Monoclinic Mo2SeTe3 from first principles

The starting structure is that of MoTe2 (P6_3/mmc), with 1/4 of the Te replaced by Se in one ordered arrangement.

Method
The geometry is from rev-vdW-DF2 (VASP, 450 eV cutoff) under symmetry constraints.

Computing times, on virtual CPUs of a shared server
Method | k-points | One run
rev-vdW-DF2 (VASP) | 4×7×2 | not given
r2SCAN (GPAW) | 4×7×2 | 7.4 min on 8 CPUs
One run is the wall time to compute the 12-atom cell from scratch, at fixed geometry with those k-points, plus any analysis of its bands, orbitals and charges, which differs between methods.

Structure
The crystal is monoclinic, P21/m (No. 11), with a = 6.014 Å, b = 3.475 Å, c = 13.924 Å, β = 90.8°. Its sites are Se 2e (0.594, 1/4, 0.3717); Mo 2e (0.919, 1/4, 0.2560), 2e (0.431, 3/4, 0.2554); Te 2e (0.098, 3/4, 0.3868), 2e (0.587, 1/4, 0.1210), 2e (0.088, 3/4, 0.1253).

Properties
Formation energy (eV/atom): rev-vdW-DF2 gives −0.349
Bulk modulus (GPa): rev-vdW-DF2 gives 41
Shear modulus (GPa): rev-vdW-DF2 gives 31

Stability
At 0 K, rev-vdW-DF2 finds no imaginary vibration at the zone centre.